Relaxed structures: Al5PAs4

In Al5PAs4, every Al atom was replaced by Ga or In. Each began in the structure of Al5PAs4, and the atoms and the lattice relaxed within its symmetry.

Ga5PAs4 (I-4m2), held on the lattice of Al5PAs4, relaxed in PBEsol (VASP):
{"group": "I-4m2", "cell": {"a": 3.99, "c": 28.145}, "sites": [["As", "4f", 0, 0.5, 0.1522], ["As", "4f", 0, 0.5, 0.5508], ["Ga", "2a", 0, 0, 0], ["Ga", "4e", 0, 0, 0.2029], ["Ga", "4e", 0, 0, 0.3985], ["P", "2d", 0, 0.5, 0.75]]}
